Relaxed structures: Pt2SSe3

In Pt2SSe3, one S atom in 4 was replaced by P, Cl or Sb. All runs used one cell of 24 atoms, in which the atoms and the lattice relaxed.

P substituting for S in Pt2SSe3 (P3m1), 1 in 4, relaxed in PBE+D3(BJ) (VASP):
{"group": "P3m1", "cell": {"a": 7.442, "c": 9.492}, "sites": [["P", "1a", 0, 0, 0.3677], ["Pt", "1b", "1/3", "2/3", 0.0087], ["Pt", "1b", "1/3", "2/3", 0.4881], ["Pt", "3d", 0.3331, 0.1666, 0.4879], ["Pt", "3d", 0.3332, 0.1666, 0.0053], ["S", "3d", 0.5009, 0.0017, 0.368], ["Se", "1a", 0, 0, 0.8679], ["Se", "1c", "2/3", "1/3", 0.1421], ["Se", "1c", "2/3", "1/3", 0.6365], ["Se", "3d", 0.001, 0.5005, 0.8692], ["Se", "3d", 0.1642, 0.3284, 0.1447], ["Se", "3d", 0.1654, 0.3309, 0.6212]]}

Cl substituting for S in Pt2SSe3 (P3m1), 1 in 4, relaxed in PBE+D3(BJ) (VASP):
{"group": "P3m1", "cell": {"a": 7.461, "c": 9.675}, "sites": [["Cl", "1a", 0, 0, 0.359], ["Pt", "1b", "1/3", "2/3", 0.4937], ["Pt", "1b", "1/3", "2/3", 0.9971], ["Pt", "3d", 0.3333, 0.1666, 0.0022], ["Pt", "3d", 0.3433, 0.1716, 0.4978], ["S", "3d", 0.5016, 0.0032, 0.3758], ["Se", "1a", 0, 0, 0.8672], ["Se", "1c", "2/3", "1/3", 0.1375], ["Se", "1c", "2/3", "1/3", 0.6356], ["Se", "3d", 0.1664, 0.3327, 0.6266], ["Se", "3d", 0.1689, 0.3378, 0.1348], ["Se", "3d", 0.5019, 0.0038, 0.8659]]}

Sb substituting for S in Pt2SSe3 (P3m1), 1 in 4, relaxed in PBE+D3(BJ) (VASP):
{"group": "P3m1", "cell": {"a": 7.493, "c": 9.676}, "sites": [["Pt", "1b", "1/3", "2/3", 0.0017], ["Pt", "1b", "1/3", "2/3", 0.492], ["Pt", "3d", 0.3337, 0.1668, 0.0014], ["Pt", "3d", 0.3437, 0.1718, 0.4965], ["S", "3d", 0.5027, 0.0054, 0.3773], ["Sb", "1a", 0, 0, 0.3486], ["Se", "1a", 0, 0, 0.8668], ["Se", "1c", "2/3", "1/3", 0.1363], ["Se", "1c", "2/3", "1/3", 0.6542], ["Se", "3d", 0.1655, 0.331, 0.6217], ["Se", "3d", 0.166, 0.3319, 0.1353], ["Se", "3d", 0.5006, 0.0012, 0.868]]}
